Relaxed structures: Cu2Zn

Films of Cu2Zn with (001) faces were cut to different thicknesses. Each has the bulk's composition, and bare surfaces. The in-plane lattice was held at the bulk's, and all atoms relaxed.

Cu2Zn (Cmcm), relaxed in PBEsol (GPAW):
{"group": "Cmcm", "cell": {"a": 3.576, "b": 10.972, "c": 3.685}, "sites": [["Cu", "4c", 0, 0.0826, 0.75], ["Cu", "4c", 0, 0.2486, 0.25], ["Zn", "4c", 0, 0.4121, 0.75]]}

The (001) surface of Cu2Zn (Cmcm), 3.7 Å film, relaxed in PBEsol (GPAW):
6
Lattice="3.5762 0 0 -1.7881 5.486 0 0 0 14.8401" pbc="T T F"
Zn 0 4.56 6.459
Cu 0 0.922 6.583
Cu 1.788 2.72 6.581
Cu 0 2.766 8.259
Cu 1.788 4.564 8.257
Zn 1.788 0.926 8.381

The (001) surface of Cu2Zn (Cmcm), 5.5 Å film, relaxed in PBEsol (GPAW):
9
Lattice="3.5762 0 0 -1.7881 5.486 0 0 0 16.6803" pbc="T T F"
Zn 0 4.541 6.47
Cu 0 0.906 6.578
Cu 1.788 2.747 6.585
Zn 1.788 0.944 8.34
Cu 0 2.746 8.34
Cu 1.788 4.566 8.34
Cu 0 0.906 10.103
Cu 1.788 2.747 10.096
Zn 0 4.541 10.211

The (001) surface of Cu2Zn (Cmcm), 7.4 Å film, relaxed in PBEsol (GPAW):
12
Lattice="3.5762 0 0 -1.7881 5.486 0 0 0 18.5204" pbc="T T F"
Zn 0 4.538 6.485
Cu 0 0.915 6.578
Cu 1.788 2.749 6.586
Zn 1.788 0.958 8.346
Cu 0 2.74 8.347
Cu 1.788 4.573 8.346
Cu 0 0.913 10.174
Cu 1.788 2.746 10.173
Zn 0 4.528 10.174
Cu 0 2.737 11.934
Cu 1.788 4.571 11.943
Zn 1.788 0.948 12.036

The (001) surface of Cu2Zn (Cmcm), 9.2 Å film, relaxed in PBEsol (GPAW):
15
Lattice="3.5762 0 0 -1.7881 5.486 0 0 0 20.3605" pbc="T T F"
Zn 0 4.538 6.495
Cu 0 0.915 6.586
Cu 1.788 2.746 6.595
Cu 1.788 4.572 8.344
Zn 1.788 0.953 8.35
Cu 0 2.739 8.352
Cu 0 0.909 10.18
Cu 1.788 2.751 10.18
Zn 0 4.52 10.18
Zn 1.788 0.953 12.01
Cu 0 2.739 12.009
Cu 1.788 4.572 12.016
Cu 0 0.915 13.775
Cu 1.788 2.746 13.766
Zn 0 4.538 13.865
